Crystal record: SrAg2AlZn (Imm2)

SrAg2AlZn was derived from SrAg2AlSn (Imm2) by replacing Sn by Zn.

How was it computed?
The geometry is from r2SCAN (our DFT code, 500 eV cutoff) under symmetry constraints. Values from PBEsol (our DFT code) follow a separate relaxation.

Computing times, on virtual CPUs of a shared AMD EPYC server
Method | k-points | One run
r2SCAN (our DFT code) | 9×9×9 | 1.8 min on 1 CPU
PBEsol (our DFT code) | 9×9×9 | 64 s on 1 CPU
SCAN+rVV10 (VASP) | 9×9×9 | not given
r2SCAN+rVV10 (our DFT code) | 9×9×9 | 1.8 min on 2 CPUs
HSE06 (our DFT code) | 7×7×7 | 92 s on 4 CPUs
One run is the wall time to compute the 5-atom cell from scratch, at fixed geometry with those k-points, plus any analysis of its bands, orbitals and charges, which differs between methods.

The plasma energy is the unscreened one, from the bands' slopes on the Fermi surface, which was sampled on a fine grid of its own, and not on the k-mesh. It is not the plasmon's energy, which is shifted by transitions between bands. Among metals that have been measured, Drude fits to optical data mostly come within 10% of such values for simple and noble metals. They are up to about 40% lower for transition metals and their compounds, and lower still for strongly correlated ones. The mean over directions is a root mean square. The product ρλ of resistivity and mean free path follows from the Fermi surface alone, which was sampled on a fine grid of its own, and not on the k-mesh. It assumes one mean free path λ for all electrons, and gives neither ρ nor λ by itself. The smaller it is, the less resistivity a thin film's or wire's surfaces add. As a guide to real films it is rough: among metals that have been measured, fits to resistivity against thickness match it for some, and are larger for most, at times tenfold. The mean over directions is a harmonic one.

Where are the atoms?
The crystal is orthorhombic (Imm2). Its primitive cell in POSCAR format:
SrAg2AlZn
1.0
-4.6304 0 0
0 4.6205 0
2.3152 -2.3102 -5.1768
Al Sr Ag Zn
1 1 2 1
Direct
0.3682 0.3682 0.7364
0.003 0.003 0.006
0.6161 0.6161 0.2322
0.2601 0.7601 0.5202
0.7539 0.2539 0.5078

What is known of its stability?
At 0 K, PBEsol finds no imaginary vibration at the zone centre, though the machine-learned potential PET-OMAD-S finds it unstable, with imaginary vibration in a supercell of 40 atoms (down to 37i cm⁻¹).

What does the calculation predict?
Property | Method and value
Formation energy (eV/atom) | r2SCAN gives −0.206, PBEsol gives −0.190
Volume per atom (Å³) | r2SCAN gives 22.15, PBEsol gives 21.51
Drude plasma energy (mean over directions), in eV | r2SCAN gives 5.21, PBEsol gives 5.23
Resistivity times mean free path, ρλ (mean over directions), in 10⁻¹⁶ Ω m² | r2SCAN gives 14.3, PBEsol gives 13.3

It has no band gap in r2SCAN. It has none in HSE06 either.